Relaxed structures: Ti4Rh3

One point defect at a time was put into Ti4Rh3: Rh-on-Ti antisite (next to 7 Rh and 1 Ti); Rh vacancy; C interstitial. The perfect cell has 28 atoms. Its lattice was held, and the atoms relaxed.

Ti4Rh3 (R-3), relaxed in r2SCAN+D3(BJ)-ATM:
{"group": "R-3", "cell": {"a": 11.559, "c": 5.336}, "sites": [["Rh", "18f", 0.0473, 0.8091, 0.6661], ["Ti", "3a", 0, 0, 0], ["Ti", "3b", 0, 0, 0.5], ["Ti", "18f", 0.048, 0.8098, 0.1644]]}

A neutral Rh-on-Ti antisite (next to 7 Rh and 1 Ti) in Ti4Rh3 (R-3), 28-atom cell, relaxed in r2SCAN:
28
Lattice="5.7946 -3.3455 3.5666 -5.7946 -3.3455 3.5666 0 -6.691 -3.5666" pbc="T T T"
Ti -0.019 -6.658 -0.904
Rh 1.608 -8.641 0.047
Rh 0.856 -4.33 -0.02
Rh -2.374 -6.859 0.112
Ti -1.102 -9.034 0.715
Ti -4.763 -7.732 0.74
Ti 1.731 -1.919 0.831
Ti 2.489 -6.223 0.902
Ti -1.713 -4.6 1.035
Ti 3.204 -10.724 1.09
Rh 0.547 -10.896 1.726
Rh 4.176 -8.134 1.743
Rh -0.633 -2.363 1.673
Ti 0.019 -6.689 1.816
Rh -4.167 -5.308 1.799
Rh -3.347 -9.693 1.902
Rh 3.318 -3.836 1.858
Ti 1.635 -8.658 2.626
Ti 5.004 -5.781 2.616
Ti -1.706 -11.507 2.748
Ti -2.462 -7.209 2.693
Ti 0.843 -4.289 2.698
Rh -3.327 -2.659 2.675
Rh 2.525 -6.302 3.444
Ti -5.752 -3.357 3.535
Rh -0.822 -9.074 3.576
Rh -1.673 -4.864 3.56
Ti 0.11 -6.666 4.48

A neutral Rh-on-Ti antisite (next to 7 Rh and 1 Ti) in Ti4Rh3 (R-3), 28-atom cell, relaxed in PBEsol:
28
Lattice="5.7541 -3.3221 3.5431 -5.7541 -3.3221 3.5431 0 -6.6442 -3.5431" pbc="T T T"
Ti -0.02 -6.613 -0.893
Rh 1.605 -8.575 0.029
Rh 0.84 -4.283 -0.02
Rh -2.378 -6.84 0.082
Ti -1.076 -8.981 0.72
Ti -4.752 -7.685 0.752
Ti 1.724 -1.879 0.812
Ti 2.463 -6.178 0.904
Ti -1.704 -4.573 1.028
Ti 3.189 -10.628 1.056
Rh 0.604 -10.833 1.712
Rh 4.14 -8.069 1.745
Rh -0.643 -2.34 1.68
Ti 0.013 -6.64 1.793
Rh -4.136 -5.275 1.772
Rh 3.292 -3.806 1.831
Rh -3.317 -9.603 1.9
Ti 1.614 -8.584 2.604
Ti 4.958 -5.73 2.612
Ti -1.677 -11.43 2.728
Ti -2.448 -7.161 2.666
Ti 0.831 -4.26 2.664
Rh -3.289 -2.677 2.678
Rh 2.49 -6.241 3.441
Rh -0.813 -9.026 3.546
Ti -5.726 -3.337 3.52
Rh -1.637 -4.835 3.556
Ti 0.101 -6.636 4.455

A neutral Rh-on-Ti antisite (next to 7 Rh and 1 Ti) in Ti4Rh3 (R-3), 28-atom cell, relaxed in r2SCAN+D3(BJ)-ATM:
28
Lattice="5.7793 -3.3367 3.5571 -5.7793 -3.3367 3.5571 0 -6.6733 -3.5571" pbc="T T T"
Ti -0.019 -6.64 -0.9
Rh 1.606 -8.618 0.043
Rh 0.851 -4.314 -0.02
Rh -2.37 -6.849 0.103
Ti -1.094 -9.014 0.717
Ti -4.755 -7.714 0.742
Ti 1.727 -1.906 0.826
Ti 2.48 -6.207 0.902
Ti -1.709 -4.589 1.032
Ti 3.197 -10.69 1.08
Rh 0.559 -10.87 1.721
Rh 4.164 -8.11 1.741
Rh -0.635 -2.355 1.675
Ti 0.018 -6.671 1.808
Rh -4.156 -5.296 1.79
Rh 3.308 -3.825 1.848
Rh -3.336 -9.661 1.901
Ti 1.628 -8.632 2.618
Ti 4.988 -5.762 2.613
Ti -1.697 -11.478 2.74
Ti -2.456 -7.19 2.683
Ti 0.839 -4.279 2.686
Rh -3.316 -2.662 2.673
Rh 2.514 -6.28 3.439
Ti -5.742 -3.348 3.528
Rh -0.819 -9.052 3.565
Rh -1.663 -4.852 3.554
Ti 0.109 -6.652 4.47

A neutral Rh vacancy in Ti4Rh3 (R-3), 28-atom cell, relaxed in r2SCAN:
27
Lattice="5.7946 -3.3455 3.5666 -5.7946 -3.3455 3.5666 0 -6.691 -3.5666" pbc="T T T"
Ti 0.087 -6.673 -0.922
Rh 1.631 -8.639 0.01
Rh -2.466 -7.149 -0.025
Rh 0.821 -4.254 0.017
Ti 2.468 -6.209 0.822
Ti 3.3 -10.523 0.888
Ti -0.901 -9.098 0.925
Ti -4.922 -7.699 0.913
Ti -1.661 -4.775 0.902
Ti 1.689 -1.832 0.913
Rh 0.818 -10.992 1.784
Rh 4.14 -8.107 1.775
Ti 0.009 -6.707 1.763
Rh -4.118 -5.258 1.794
Rh 3.3 -3.829 1.771
Rh -0.833 -2.38 1.793
Ti -2.489 -7.237 2.64
Ti -1.714 -11.416 2.66
Ti 1.665 -8.606 2.664
Ti 4.956 -5.742 2.681
Ti 0.82 -4.298 2.661
Ti -3.316 -2.865 2.783
Ti 5.759 -3.34 3.547
Rh -0.788 -9.098 3.587
Rh 2.486 -6.213 3.572
Rh -1.649 -4.811 3.555
Ti 0.011 -6.692 4.456

A neutral Rh vacancy in Ti4Rh3 (R-3), 28-atom cell, relaxed in PBEsol:
27
Lattice="5.7541 -3.3221 3.5431 -5.7541 -3.3221 3.5431 0 -6.6442 -3.5431" pbc="T T T"
Ti 0.086 -6.625 -0.913
Rh 1.612 -8.585 0.013
Rh -2.443 -7.093 -0.032
Rh 0.813 -4.217 0.022
Ti 2.45 -6.167 0.809
Ti 3.282 -10.444 0.877
Ti -0.902 -9.036 0.924
Ti -4.883 -7.646 0.909
Ti -1.647 -4.743 0.895
Ti 1.677 -1.815 0.908
Rh 0.812 -10.917 1.772
Rh 4.114 -8.047 1.766
Ti 0.009 -6.664 1.751
Rh -4.091 -5.223 1.784
Rh 3.272 -3.799 1.753
Rh -0.828 -2.362 1.784
Ti -1.701 -11.336 2.643
Ti 1.654 -8.545 2.645
Ti -2.472 -7.193 2.62
Ti 0.814 -4.273 2.646
Ti 4.92 -5.694 2.666
Ti -3.29 -2.842 2.76
Rh -1.636 -4.784 3.526
Ti 5.713 -3.315 3.521
Rh -0.774 -9.037 3.572
Rh 2.469 -6.172 3.552
Ti 0.009 -6.647 4.429

A neutral Rh vacancy in Ti4Rh3 (R-3), 28-atom cell, relaxed in r2SCAN+D3(BJ)-ATM:
27
Lattice="5.7793 -3.3367 3.5571 -5.7793 -3.3367 3.5571 0 -6.6733 -3.5571" pbc="T T T"
Ti 0.088 -6.654 -0.92
Rh 1.627 -8.616 0.009
Rh -2.459 -7.13 -0.025
Rh 0.819 -4.243 0.017
Ti 2.462 -6.193 0.817
Ti 3.293 -10.495 0.885
Ti -0.901 -9.073 0.924
Ti -4.907 -7.681 0.911
Ti -1.656 -4.762 0.9
Ti 1.684 -1.825 0.911
Rh 0.816 -10.963 1.779
Rh 4.129 -8.085 1.771
Ti 0.009 -6.69 1.758
Rh -4.108 -5.244 1.789
Rh 3.291 -3.818 1.765
Rh -0.831 -2.374 1.789
Ti -2.484 -7.22 2.632
Ti -1.711 -11.384 2.652
Ti 1.66 -8.583 2.657
Ti 4.943 -5.726 2.674
Ti 0.819 -4.288 2.655
Ti -3.307 -2.857 2.777
Rh -1.645 -4.799 3.546
Ti 5.743 -3.331 3.537
Rh -0.786 -9.074 3.578
Rh 2.481 -6.197 3.564
Ti 0.01 -6.674 4.445

A neutral C interstitial in Ti4Rh3 (R-3), 28-atom cell, relaxed in r2SCAN:
29
Lattice="5.7946 -3.3455 3.5666 -5.7946 -3.3455 3.5666 0 -6.691 -3.5666" pbc="T T T"
Ti -0.041 -6.687 -0.799
Rh 0.668 -4.303 -0.053
Rh -2.524 -7.12 -0.011
Rh 1.609 -8.6 0.068
Ti -5.55 -9.971 0.223
Ti 3.339 -10.507 0.831
Ti -0.849 -9.088 0.937
Ti -4.978 -7.574 0.918
Ti 2.463 -6.257 0.891
Ti -1.698 -4.735 0.908
Ti 1.652 -1.928 0.891
Rh 2.898 -3.915 1.529
Rh 0.859 -10.996 1.806
Rh 4.118 -8.099 1.814
Ti -0.066 -6.698 1.796
Rh -4.136 -5.228 1.84
Rh -0.792 -2.367 1.825
Rh -3.263 -9.602 1.854
Ti -2.53 -7.205 2.634
Ti -1.634 -11.563 2.695
Ti 1.631 -8.597 2.687
Ti 4.916 -5.636 2.688
Ti 0.767 -4.326 2.713
C 4.463 -3.598 2.655
Ti -3.255 -2.802 2.675
Rh -1.663 -4.733 3.546
Rh -0.811 -9.121 3.551
Rh 2.418 -6.258 3.61
Ti -0.086 -6.704 4.541

A neutral C interstitial in Ti4Rh3 (R-3), 28-atom cell, relaxed in PBEsol:
29
Lattice="5.7541 -3.3221 3.5431 -5.7541 -3.3221 3.5431 0 -6.6442 -3.5431" pbc="T T T"
Ti -0.033 -6.639 -0.798
Rh -2.5 -7.067 -0.024
Rh 0.675 -4.27 -0.048
Rh 1.601 -8.552 0.053
Ti -5.506 -9.896 0.224
Ti 3.32 -10.438 0.831
Ti -0.846 -9.022 0.928
Ti -4.937 -7.524 0.911
Ti 2.436 -6.222 0.889
Ti -1.687 -4.705 0.902
Ti 1.633 -1.902 0.883
Rh 2.886 -3.883 1.529
Rh 0.85 -10.914 1.792
Rh -3.237 -9.529 1.848
Rh 4.095 -8.043 1.808
Ti -0.062 -6.654 1.779
Rh -4.108 -5.191 1.82
Rh -0.787 -2.357 1.813
Ti -2.51 -7.152 2.61
C 4.437 -3.571 2.642
Ti -1.619 -11.48 2.683
Ti 1.61 -8.534 2.667
Ti 4.882 -5.598 2.67
Ti 0.748 -4.305 2.698
Ti -3.233 -2.784 2.661
Rh -0.822 -9.052 3.534
Rh -1.665 -4.715 3.529
Rh 2.398 -6.208 3.58
Ti -0.084 -6.657 4.513

A neutral C interstitial in Ti4Rh3 (R-3), 28-atom cell, relaxed in r2SCAN+D3(BJ)-ATM:
29
Lattice="5.7793 -3.3367 3.5571 -5.7793 -3.3367 3.5571 0 -6.6733 -3.5571" pbc="T T T"
Ti -0.04 -6.669 -0.799
Rh 0.668 -4.291 -0.053
Rh -2.517 -7.102 -0.013
Rh 1.606 -8.579 0.063
Ti -5.533 -9.943 0.225
Ti 3.331 -10.48 0.831
Ti -0.847 -9.063 0.934
Ti -4.964 -7.555 0.915
Ti 2.454 -6.242 0.889
Ti -1.693 -4.724 0.906
Ti 1.646 -1.92 0.888
Rh 2.891 -3.904 1.527
Rh 0.855 -10.966 1.8
Rh 4.107 -8.078 1.81
Ti -0.065 -6.681 1.79
Rh -4.125 -5.215 1.832
Rh -0.791 -2.362 1.82
Rh -3.254 -9.574 1.85
Ti -2.521 -7.184 2.626
C 4.453 -3.588 2.649
Ti -1.63 -11.531 2.689
Ti 1.625 -8.573 2.68
Ti 4.903 -5.623 2.681
Ti 0.763 -4.317 2.706
Ti -3.247 -2.796 2.668
Rh -0.813 -9.095 3.544
Rh -1.661 -4.723 3.539
Rh 2.411 -6.24 3.599
Ti -0.085 -6.686 4.529
